Relaxed structures: MoS2

Sheets with different numbers of (0001) layers were taken from layered MoS2, stacked as in the bulk. Each sheet stands free in vacuum, and its atoms and in-plane lattice relaxed.

A sheet of MoS2 (R3m), 1 layer, relaxed in r2SCAN+D3(BJ) (VASP):
3
Lattice="3.1714 0 0 -1.5857 2.7465 0 0 0 16.1343" pbc="T T F"
S 1.586 0.915 6.512
Mo 0 0 8.067
S 1.586 0.915 9.622

A sheet of MoS2 (R3m), 1 layer, relaxed in rev-vdW-DF2 (VASP):
3
Lattice="3.1647 0 0 -1.5824 2.7407 0 0 0 16.1343" pbc="T T F"
S 1.582 0.914 6.498
Mo 0 0 8.067
S 1.582 0.914 9.635

A sheet of MoS2 (R3m), 2 layers, relaxed in r2SCAN+D3(BJ) (VASP):
6
Lattice="3.1712 0 0 -1.5856 2.7463 0 0 0 22.2627" pbc="T T F"
S 1.586 0.915 6.49
Mo 0 0 8.045
S 1.586 0.915 9.599
S 0 0 12.664
Mo 0 1.831 14.217
S 0 0 15.772

A sheet of MoS2 (R3m), 2 layers, relaxed in rev-vdW-DF2 (VASP):
6
Lattice="3.1671 0 0 -1.5835 2.7428 0 0 0 22.2627" pbc="T T F"
S 1.584 0.914 6.486
Mo 0 0 8.053
S 1.584 0.914 9.622
S 0 0 12.64
Mo 0 1.829 14.209
S 0 0 15.777

A sheet of MoS2 (R3m), 3 layers, relaxed in r2SCAN+D3(BJ) (VASP):
9
Lattice="3.1711 0 0 -1.5855 2.7462 0 0 0 28.3912" pbc="T T F"
S 1.586 0.915 6.476
Mo 0 0 8.03
S 1.586 0.915 9.584
S 0 0 12.643
Mo 0 1.831 14.195
S 0 0 15.749
S 0 1.831 18.806
Mo 1.586 0.915 20.359
S 0 1.831 21.915

A sheet of MoS2 (R3m), 3 layers, relaxed in rev-vdW-DF2 (VASP):
9
Lattice="3.1677 0 0 -1.5839 2.7433 0 0 0 28.3912" pbc="T T F"
S 1.584 0.914 6.476
Mo 0 0 8.043
S 1.584 0.914 9.612
S 0 0 12.627
Mo 0 1.829 14.195
S 0 0 15.764
S 0 1.829 18.779
Mo 1.584 0.914 20.347
S 0 1.829 21.915
